Relaxed structures: ScPdIn2

Films of ScPdIn2 with (110) faces were cut to different thicknesses. Each has the bulk's composition, and bare surfaces. Indices refer to the conventional cell of the ordered crystal (Fmmm). On the tetragonal axes of the simpler crystal in which Sc and In aren't told apart, (110) is of the type {110}. The in-plane lattice was held at the bulk's, and all atoms relaxed.

The (110) surface of ScPdIn2 (C2/m), 4.5 Å film, relaxed in r2SCAN:
16
Lattice="15.8587 0.0019 0 -0.0006 4.5158 0 0 0 15.2404" pbc="T T F"
In 2.42 2.248 6.208
In 13.437 2.249 6.208
In -0.001 4.506 6.204
Pd 4.108 4.506 6.623
Pd 11.748 4.507 6.623
In 7.928 4.507 6.741
Sc 5.749 2.248 6.858
Sc 10.108 2.249 6.858
Sc 2.178 4.506 8.382
Sc 13.678 4.507 8.382
In -0.001 2.248 8.499
Pd 3.819 2.248 8.618
Pd 12.037 2.249 8.618
In 7.928 2.249 9.036
In 5.507 4.506 9.032
In 10.349 4.507 9.032

The (110) surface of ScPdIn2 (C2/m), 4.5 Å film, relaxed in PBEsol:
16
Lattice="15.7567 0.0033 0 -0.0002 4.4735 0 0 0 15.2404" pbc="T T F"
In 2.391 2.227 6.226
In 13.364 2.229 6.226
In -0.001 4.463 6.246
Pd 4.073 4.464 6.629
Pd 11.682 4.466 6.629
In 7.877 4.465 6.725
Sc 5.702 2.228 6.843
Sc 10.053 2.229 6.843
Sc 2.174 4.464 8.397
Sc 13.581 4.466 8.397
In -0.001 2.227 8.515
Pd 3.804 2.227 8.611
Pd 11.951 2.229 8.611
In 7.877 2.228 8.995
In 5.486 4.464 9.015
In 10.269 4.466 9.015

The (110) surface of ScPdIn2 (C2/m), 6.7 Å film, relaxed in r2SCAN:
24
Lattice="15.8587 0.0016 0 -0.0007 4.5158 0 0 0 17.4798" pbc="T T F"
In 7.927 4.503 6.256
In 2.381 2.244 6.367
In 13.474 2.246 6.366
In -0.001 4.502 6.365
Sc 5.704 2.245 6.551
Sc 10.151 2.245 6.55
Pd 3.964 4.503 6.757
Pd 11.89 4.503 6.756
In -0.001 2.244 8.74
Pd 3.976 2.245 8.74
In 7.928 2.245 8.74
Pd 11.88 2.245 8.74
Sc 2.182 4.502 8.741
In 5.8 4.503 8.74
In 10.055 4.503 8.74
Sc 13.673 4.504 8.739
Pd 3.965 4.502 10.724
Pd 11.891 4.503 10.723
Sc 5.705 2.245 10.93
Sc 10.152 2.245 10.929
In 2.381 2.244 11.113
In 13.475 2.246 11.113
In 15.856 4.504 11.115
In 7.928 4.503 11.224

The (110) surface of ScPdIn2 (C2/m), 6.7 Å film, relaxed in PBEsol:
24
Lattice="15.7567 0.0033 0 -0.0002 4.4735 0 0 0 17.4798" pbc="T T F"
In 7.877 4.462 6.288
In 2.354 2.224 6.393
In 13.4 2.226 6.392
In 0 4.46 6.391
Sc 5.654 2.225 6.561
Sc 10.1 2.225 6.56
Pd 3.942 4.461 6.771
Pd 11.811 4.462 6.77
In -0.001 2.223 8.74
Pd 3.959 2.224 8.74
In 7.877 2.225 8.74
Pd 11.795 2.225 8.74
Sc 2.167 4.461 8.741
In 5.778 4.461 8.74
In 9.977 4.462 8.74
Sc 13.588 4.463 8.739
Pd 3.943 4.461 10.71
Pd 11.812 4.462 10.709
Sc 5.654 2.225 10.92
Sc 10.101 2.225 10.919
In 2.355 2.224 11.088
In 13.4 2.226 11.087
In 15.755 4.463 11.089
In 7.877 4.462 11.192

The (110) surface of ScPdIn2 (C2/m), 9.0 Å film, relaxed in r2SCAN:
32
Lattice="15.8587 0.0019 0 -0.0006 4.5158 0 0 0 19.7193" pbc="T T F"
In -0.002 4.499 6.151
In 2.503 2.241 6.359
In 13.352 2.242 6.359
In 7.927 4.5 6.465
Sc 5.731 2.242 6.64
Sc 10.125 2.242 6.64
Pd 4.043 4.499 6.776
Pd 11.812 4.5 6.776
In -0.002 2.241 8.376
Sc 2.138 4.499 8.627
Sc 13.717 4.5 8.627
Pd 4.014 2.241 8.795
In 7.928 2.242 8.804
Pd 11.841 2.242 8.795
In 5.741 4.499 8.865
In 10.114 4.5 8.865
In 2.185 2.241 10.854
In 13.671 2.242 10.854
In -0.002 4.499 10.915
Pd 3.911 4.499 10.924
Pd 11.944 4.5 10.924
Sc 5.788 2.242 11.093
Sc 10.067 2.242 11.093
In 7.927 4.5 11.343
Pd 3.883 2.241 12.943
Pd 11.972 2.242 12.943
Sc 2.195 4.499 13.079
Sc 13.66 4.5 13.079
In -0.002 2.241 13.254
In 5.423 4.499 13.36
In 10.432 4.5 13.36
In 7.928 2.242 13.568

The (110) surface of ScPdIn2 (C2/m), 9.0 Å film, relaxed in PBEsol:
32
Lattice="15.7567 0.0033 0 -0.0002 4.4735 0 0 0 19.7193" pbc="T T F"
In -0.002 4.457 6.219
In 2.455 2.221 6.392
In 13.298 2.222 6.392
In 7.877 4.458 6.471
Sc 5.675 2.221 6.65
Sc 10.079 2.222 6.65
Pd 4.007 4.458 6.8
Pd 11.746 4.459 6.8
In -0.001 2.22 8.447
Sc 2.128 4.457 8.653
Sc 13.626 4.459 8.653
Pd 3.983 2.221 8.801
In 7.877 2.221 8.788
Pd 11.771 2.222 8.801
In 5.715 4.458 8.864
In 10.039 4.459 8.864
In 2.161 2.22 10.856
In 13.593 2.223 10.856
In -0.001 4.457 10.931
Pd 3.893 4.457 10.918
Pd 11.861 4.459 10.918
Sc 5.748 2.221 11.067
Sc 10.006 2.222 11.067
In 7.877 4.458 11.272
Pd 3.868 2.22 12.919
Pd 11.886 2.222 12.919
Sc 2.201 4.457 13.07
Sc 13.553 4.459 13.069
In -0.001 2.22 13.249
In 5.42 4.457 13.328
In 10.334 4.459 13.328
In 7.877 2.221 13.5

The (110) surface of ScPdIn2 (C2/m), 11.2 Å film, relaxed in r2SCAN:
40
Lattice="15.8587 0.0019 0 -0.0006 4.5158 0 0 0 21.9588" pbc="T T F"
In 15.857 4.497 6.287
In 2.35 2.238 6.393
In 13.505 2.239 6.393
In 7.927 4.496 6.356
Sc 5.645 2.238 6.546
Sc 10.21 2.239 6.546
Pd 3.914 4.496 6.729
Pd 11.94 4.497 6.729
In 7.927 2.238 8.635
In 15.857 2.239 8.644
Pd 3.974 2.238 8.772
Pd 11.881 2.239 8.772
Sc 2.173 4.496 8.754
In 5.678 4.496 8.753
In 10.176 4.497 8.753
Sc 13.681 4.497 8.754
In 2.296 2.238 10.979
Sc 5.795 2.238 10.979
Sc 10.059 2.239 10.979
In 13.558 2.239 10.979
Pd 3.975 4.496 10.979
In 7.927 4.496 10.979
Pd 11.879 4.497 10.979
In 15.857 4.497 10.979
Pd 3.974 2.238 13.187
Pd 11.881 2.239 13.187
Sc 2.173 4.496 13.205
In 5.678 4.496 13.206
In 10.176 4.497 13.206
Sc 13.681 4.497 13.205
In 7.927 2.238 13.324
In 15.857 2.239 13.314
Pd 3.914 4.496 15.23
Pd 11.94 4.497 15.23
Sc 5.645 2.238 15.413
Sc 10.21 2.239 15.413
In 2.35 2.238 15.565
In 13.505 2.239 15.565
In 7.927 4.496 15.603
In 15.857 4.497 15.671

The (110) surface of ScPdIn2 (C2/m), 11.2 Å film, relaxed in PBEsol:
40
Lattice="15.7567 0.0033 0 -0.0002 4.4735 0 0 0 21.9588" pbc="T T F"
In 15.755 4.456 6.33
In 2.331 2.217 6.43
In 13.422 2.219 6.43
In 7.877 4.455 6.395
Sc 5.603 2.218 6.581
Sc 10.15 2.219 6.581
Pd 3.898 4.454 6.77
Pd 11.856 4.456 6.77
In 7.877 2.218 8.654
In 15.755 2.22 8.675
Pd 3.949 2.217 8.793
Pd 11.804 2.219 8.793
Sc 2.157 4.454 8.772
In 5.657 4.454 8.78
In 10.096 4.455 8.78
Sc 13.596 4.456 8.772
In 2.266 2.217 10.979
Sc 5.756 2.218 10.979
Sc 9.997 2.218 10.979
In 13.487 2.219 10.979
Pd 3.944 4.454 10.98
In 7.877 4.455 10.979
Pd 11.809 4.456 10.979
In 15.755 4.456 10.979
Pd 3.949 2.217 13.166
Pd 11.804 2.219 13.166
Sc 2.157 4.454 13.187
In 5.657 4.454 13.179
In 10.096 4.455 13.179
Sc 13.596 4.456 13.187
In 7.877 2.218 13.304
In 15.755 2.22 13.284
Pd 3.898 4.454 15.189
Pd 11.856 4.455 15.189
Sc 5.603 2.218 15.378
Sc 10.15 2.218 15.378
In 2.331 2.217 15.529
In 13.422 2.219 15.529
In 7.877 4.455 15.564
In 15.755 4.457 15.629
